Relaxed structures: TiTaC2

A uniaxial stress strained TiTaC2 along [001]. Positive strain is tensile. Indices refer to the conventional cell of the ordered crystal (C2/m). On the cubic axes of the simpler crystal in which Ti and Ta aren't told apart, [001] is of the type <211>. The atoms and the rest of the lattice relaxed, so that the only stress is the imposed one.

TiTaC2 (C2/m), relaxed in r2SCAN (VASP):
{"group": "C2/m", "cell": {"a": 10.333, "b": 3.118, "c": 5.392, "beta": 100.1}, "sites": [["C", "2a", 0, 0, 0], ["C", "2d", 0, 0.5, 0.5], ["C", "4i", 0.2495, 0.5, 0.2536], ["Ta", "4i", 0.123, 0.5, 0.8713], ["Ti", "4i", 0.1272, 0, 0.3775]]}

TiTaC2 (C2/m), relaxed in PBEsol (GPAW):
{"group": "C2/m", "cell": {"a": 10.267, "b": 3.098, "c": 5.357, "beta": 100.07}, "sites": [["C", "2a", 0, 0, 0], ["C", "2d", 0, 0.5, 0.5], ["C", "4i", 0.2491, 0.5, 0.2546], ["Ta", "4i", 0.1236, 0.5, 0.8718], ["Ti", "4i", 0.1265, 0, 0.3772]]}

TiTaC2 (C2/m), +0.75% uniaxial strain along [001], relaxed in r2SCAN (VASP):
{"group": "C2/m", "cell": {"a": 10.32, "b": 3.114, "c": 5.433, "beta": 100.23}, "sites": [["C", "2a", 0, 0, 0], ["C", "2d", 0, 0.5, 0.5], ["C", "4i", 0.2494, 0.5, 0.2534], ["Ta", "4i", 0.1229, 0.5, 0.871], ["Ti", "4i", 0.1273, 0, 0.3776]]}

TiTaC2 (C2/m), +0.75% uniaxial strain along [001], relaxed in PBEsol (GPAW):
{"group": "C2/m", "cell": {"a": 10.253, "b": 3.094, "c": 5.397, "beta": 100.23}, "sites": [["C", "2a", 0, 0, 0], ["C", "2d", 0, 0.5, 0.5], ["C", "4i", 0.249, 0.5, 0.2543], ["Ta", "4i", 0.1235, 0.5, 0.8715], ["Ti", "4i", 0.1267, 0, 0.3774]]}

TiTaC2 (C2/m), +1.5% uniaxial strain along [001], relaxed in r2SCAN (VASP):
{"group": "C2/m", "cell": {"a": 10.306, "b": 3.11, "c": 5.473, "beta": 100.34}, "sites": [["C", "2a", 0, 0, 0], ["C", "2d", 0, 0.5, 0.5], ["C", "4i", 0.2494, 0.5, 0.2532], ["Ta", "4i", 0.1228, 0.5, 0.8707], ["Ti", "4i", 0.1274, 0, 0.3778]]}

TiTaC2 (C2/m), +1.5% uniaxial strain along [001], relaxed in PBEsol (GPAW):
{"group": "C2/m", "cell": {"a": 10.238, "b": 3.09, "c": 5.438, "beta": 100.37}, "sites": [["C", "2a", 0, 0, 0], ["C", "2d", 0, 0.5, 0.5], ["C", "4i", 0.249, 0.5, 0.2541], ["Ta", "4i", 0.1234, 0.5, 0.8713], ["Ti", "4i", 0.1268, 0, 0.3776]]}

TiTaC2 (C2/m), +2.25% uniaxial strain along [001], relaxed in r2SCAN (VASP):
{"group": "C2/m", "cell": {"a": 10.292, "b": 3.106, "c": 5.514, "beta": 100.44}, "sites": [["C", "2a", 0, 0, 0], ["C", "2d", 0, 0.5, 0.5], ["C", "4i", 0.2493, 0.5, 0.253], ["Ta", "4i", 0.1227, 0.5, 0.8703], ["Ti", "4i", 0.1275, 0, 0.378]]}

TiTaC2 (C2/m), +2.25% uniaxial strain along [001], relaxed in PBEsol (GPAW):
{"group": "C2/m", "cell": {"a": 10.223, "b": 3.086, "c": 5.478, "beta": 100.51}, "sites": [["C", "2a", 0, 0, 0], ["C", "2d", 0, 0.5, 0.5], ["C", "4i", 0.2489, 0.5, 0.2539], ["Ta", "4i", 0.1233, 0.5, 0.871], ["Ti", "4i", 0.1269, 0, 0.3778]]}

TiTaC2 (C2/m), +2.25% uniaxial strain along [001], other dimensions held, relaxed in r2SCAN (VASP):
{"group": "C2/m", "cell": {"a": 10.34, "b": 3.118, "c": 5.514, "beta": 100.32}, "sites": [["C", "2a", 0, 0, 0], ["C", "2d", 0, 0.5, 0.5], ["C", "4i", 0.2495, 0.5, 0.2527], ["Ta", "4i", 0.1226, 0.5, 0.8703], ["Ti", "4i", 0.1275, 0, 0.3779]]}

TiTaC2 (C2/m), +2.25% uniaxial strain along [001], other dimensions held, relaxed in PBEsol (GPAW):
{"group": "C2/m", "cell": {"a": 10.275, "b": 3.098, "c": 5.478, "beta": 100.29}, "sites": [["C", "2a", 0, 0, 0], ["C", "2d", 0, 0.5, 0.5], ["C", "4i", 0.249, 0.5, 0.2536], ["Ta", "4i", 0.1233, 0.5, 0.871], ["Ti", "4i", 0.1269, 0, 0.3777]]}
